Relaxed structures: PtNiAl2

In PtNiAl2, one Pt atom in 9 was replaced by Fe, Zn or Ag. All runs used one cell of 36 atoms, in which the atoms and the lattice relaxed.

PtNiAl2 (I-4m2), relaxed in r2SCAN+rVV10:
{"group": "I-4m2", "cell": {"a": 3.607, "c": 8.059}, "sites": [["Al", "2b", 0, 0, 0.5], ["Al", "2c", 0, 0.5, 0.25], ["Ni", "2a", 0, 0, 0], ["Pt", "2d", 0, 0.5, 0.75]]}

Fe substituting for Pt in PtNiAl2 (I-4m2), 1 in 9, spin-polarized, relaxed in r2SCAN:
{"group": "I-4m2", "cell": {"a": 10.838, "c": 8.052}, "sites": [["Al", "2b", 0, 0, 0.5], ["Al", "2c", 0, 0.5, 0.25], ["Al", "8g", 0.1677, 0.1677, 0], ["Al", "8h", 0.1652, 0.3348, 0.75], ["Al", "8i", 0, 0.1648, 0.2494], ["Al", "8i", 0, 0.3314, 0.4983], ["Fe", "2d", 0, 0.5, 0.75], ["Ni", "2a", 0, 0, 0], ["Ni", "8g", 0.1646, 0.1646, 0.5], ["Ni", "8i", 0, 0.3425, 0.9945], ["Pt", "8h", 0.1677, 0.3323, 0.25], ["Pt", "8i", 0, 0.1705, 0.7529]]}

Fe substituting for Pt in PtNiAl2 (I-4m2), 1 in 9, spin-polarized, relaxed in PBEsol:
{"group": "I-4m2", "cell": {"a": 10.797, "c": 8.056}, "sites": [["Al", "2b", 0, 0, 0.5], ["Al", "2c", 0, 0.5, 0.25], ["Al", "8g", 0.1677, 0.1677, 0], ["Al", "8h", 0.1634, 0.3366, 0.75], ["Al", "8i", 0, 0.1656, 0.2498], ["Al", "8i", 0, 0.3335, 0.4998], ["Fe", "2d", 0, 0.5, 0.75], ["Ni", "2a", 0, 0, 0], ["Ni", "8g", 0.1645, 0.1645, 0.5], ["Ni", "8i", 0, 0.3404, 0.9958], ["Pt", "8h", 0.1682, 0.3318, 0.25], ["Pt", "8i", 0, 0.1696, 0.7523]]}

Fe substituting for Pt in PtNiAl2 (I-4m2), 1 in 9, spin-polarized, relaxed in r2SCAN+rVV10:
{"group": "I-4m2", "cell": {"a": 10.815, "c": 8.028}, "sites": [["Al", "2b", 0, 0, 0.5], ["Al", "2c", 0, 0.5, 0.25], ["Al", "8g", 0.1676, 0.1676, 0], ["Al", "8h", 0.1652, 0.3348, 0.75], ["Al", "8i", 0, 0.1649, 0.2494], ["Al", "8i", 0, 0.3315, 0.4984], ["Fe", "2d", 0, 0.5, 0.75], ["Ni", "2a", 0, 0, 0], ["Ni", "8g", 0.1647, 0.1647, 0.5], ["Ni", "8i", 0, 0.3421, 0.9946], ["Pt", "8h", 0.1677, 0.3323, 0.25], ["Pt", "8i", 0, 0.1704, 0.7528]]}

Zn substituting for Pt in PtNiAl2 (I-4m2), 1 in 9, relaxed in r2SCAN:
{"group": "I-4m2", "cell": {"a": 10.896, "c": 8.008}, "sites": [["Al", "2b", 0, 0, 0.5], ["Al", "2d", 0, 0.5, 0.75], ["Al", "8g", 0.1681, 0.1681, 0], ["Al", "8h", 0.1676, 0.3324, 0.25], ["Al", "8i", 0, 0.1741, 0.7442], ["Al", "8i", 0, 0.3368, 0.4972], ["Ni", "2c", 0, 0.5, 0.25], ["Ni", "8h", 0.1648, 0.3352, 0.75], ["Ni", "8i", 0, 0.15, 0.2415], ["Pt", "8g", 0.1668, 0.1668, 0.5], ["Pt", "8i", 0, 0.3286, 0.0041], ["Zn", "2a", 0, 0, 0]]}

Zn substituting for Pt in PtNiAl2 (I-4m2), 1 in 9, relaxed in PBEsol:
{"group": "I-4m2", "cell": {"a": 10.879, "c": 7.997}, "sites": [["Al", "2b", 0, 0, 0.5], ["Al", "2c", 0, 0.5, 0.25], ["Al", "8g", 0.1675, 0.1675, 0], ["Al", "8h", 0.1682, 0.3318, 0.75], ["Al", "8i", 0, 0.1634, 0.2473], ["Al", "8i", 0, 0.3261, 0.4944], ["Ni", "2a", 0, 0, 0], ["Ni", "8g", 0.1651, 0.1651, 0.5], ["Ni", "8i", 0, 0.3492, 0.9915], ["Pt", "8h", 0.1666, 0.3334, 0.25], ["Pt", "8i", 0, 0.171, 0.7537], ["Zn", "2d", 0, 0.5, 0.75]]}

Zn substituting for Pt in PtNiAl2 (I-4m2), 1 in 9, relaxed in r2SCAN+rVV10:
{"group": "I-4m2", "cell": {"a": 10.872, "c": 7.985}, "sites": [["Al", "2b", 0, 0, 0.5], ["Al", "2c", 0, 0.5, 0.25], ["Al", "8g", 0.1676, 0.1676, 0], ["Al", "8h", 0.168, 0.332, 0.75], ["Al", "8i", 0, 0.1633, 0.2472], ["Al", "8i", 0, 0.3261, 0.4944], ["Ni", "2a", 0, 0, 0], ["Ni", "8g", 0.1649, 0.1649, 0.5], ["Ni", "8i", 0, 0.3495, 0.9916], ["Pt", "8h", 0.1668, 0.3332, 0.25], ["Pt", "8i", 0, 0.1712, 0.7539], ["Zn", "2d", 0, 0.5, 0.75]]}

Ag substituting for Pt in PtNiAl2 (I-4m2), 1 in 9, relaxed in r2SCAN:
{"group": "I-4m2", "cell": {"a": 10.882, "c": 8.07}, "sites": [["Ag", "2d", 0, 0.5, 0.75], ["Al", "2b", 0, 0, 0.5], ["Al", "2c", 0, 0.5, 0.25], ["Al", "8g", 0.167, 0.167, 0], ["Al", "8h", 0.1693, 0.3307, 0.75], ["Al", "8i", 0, 0.1643, 0.2479], ["Al", "8i", 0, 0.3288, 0.495], ["Ni", "2a", 0, 0, 0], ["Ni", "8g", 0.1657, 0.1657, 0.5], ["Ni", "8i", 0, 0.3383, 0.9999], ["Pt", "8h", 0.1667, 0.3333, 0.25], ["Pt", "8i", 0, 0.1702, 0.7517]]}

Ag substituting for Pt in PtNiAl2 (I-4m2), 1 in 9, relaxed in PBEsol:
{"group": "I-4m2", "cell": {"a": 10.864, "c": 8.057}, "sites": [["Ag", "2d", 0, 0.5, 0.75], ["Al", "2b", 0, 0, 0.5], ["Al", "2c", 0, 0.5, 0.25], ["Al", "8g", 0.1669, 0.1669, 0], ["Al", "8h", 0.1692, 0.3308, 0.75], ["Al", "8i", 0, 0.1644, 0.2479], ["Al", "8i", 0, 0.3291, 0.4952], ["Ni", "2a", 0, 0, 0], ["Ni", "8g", 0.1659, 0.1659, 0.5], ["Ni", "8i", 0, 0.3378, 0.9997], ["Pt", "8h", 0.1666, 0.3334, 0.25], ["Pt", "8i", 0, 0.1699, 0.7514]]}

Ag substituting for Pt in PtNiAl2 (I-4m2), 1 in 9, relaxed in r2SCAN+rVV10:
{"group": "I-4m2", "cell": {"a": 10.859, "c": 8.046}, "sites": [["Ag", "2d", 0, 0.5, 0.75], ["Al", "2b", 0, 0, 0.5], ["Al", "2c", 0, 0.5, 0.25], ["Al", "8g", 0.167, 0.167, 0], ["Al", "8h", 0.1693, 0.3307, 0.75], ["Al", "8i", 0, 0.1643, 0.2479], ["Al", "8i", 0, 0.3289, 0.4951], ["Ni", "2a", 0, 0, 0], ["Ni", "8g", 0.1658, 0.1658, 0.5], ["Ni", "8i", 0, 0.3382, 0.9998], ["Pt", "8h", 0.1666, 0.3334, 0.25], ["Pt", "8i", 0, 0.17, 0.7516]]}

Ag substituting for Pt in PtNiAl2 (I-4m2), 1 in 9, relaxed in HSE06:
{"group": "I-4m2", "cell": {"a": 10.833, "c": 8.144}, "sites": [["Ag", "2d", 0, 0.5, 0.75], ["Al", "2b", 0, 0, 0.5], ["Al", "2c", 0, 0.5, 0.25], ["Al", "8g", 0.1676, 0.1676, 0], ["Al", "8h", 0.1692, 0.3308, 0.75], ["Al", "8i", 0, 0.1632, 0.2467], ["Al", "8i", 0, 0.3277, 0.493], ["Ni", "2a", 0, 0, 0], ["Ni", "8g", 0.1641, 0.1641, 0.5], ["Ni", "8i", 0, 0.3409, 0.0013], ["Pt", "8h", 0.1675, 0.3325, 0.25], ["Pt", "8i", 0, 0.1721, 0.7535]]}
